Relaxed structures: ZrAgTeSe

In ZrAgTeSe at 8 GPa, every Zr atom was replaced by Ti or Hf. Each began in the structure of ZrAgTeSe, and the atoms and the lattice relaxed at 8 GPa within its symmetry.

TiAgTeSe (R3m), at 8 GPa, relaxed in PBEsol (VASP):
{"group": "R3m", "cell": {"a": 3.481, "c": 21.9}, "sites": [["Ag", "3a", 0, 0, 0.005], ["Se", "3a", 0, 0, 0.7574], ["Te", "3a", 0, 0, 0.2437], ["Ti", "3a", 0, 0, 0.4939]]}

HfAgTeSe (R3m), at 8 GPa, relaxed in PBEsol (VASP):
{"group": "R3m", "cell": {"a": 3.6, "c": 22.001}, "sites": [["Ag", "3a", 0, 0, 0.9952], ["Hf", "3a", 0, 0, 0.5057], ["Se", "3a", 0, 0, 0.2468], ["Te", "3a", 0, 0, 0.7522]]}
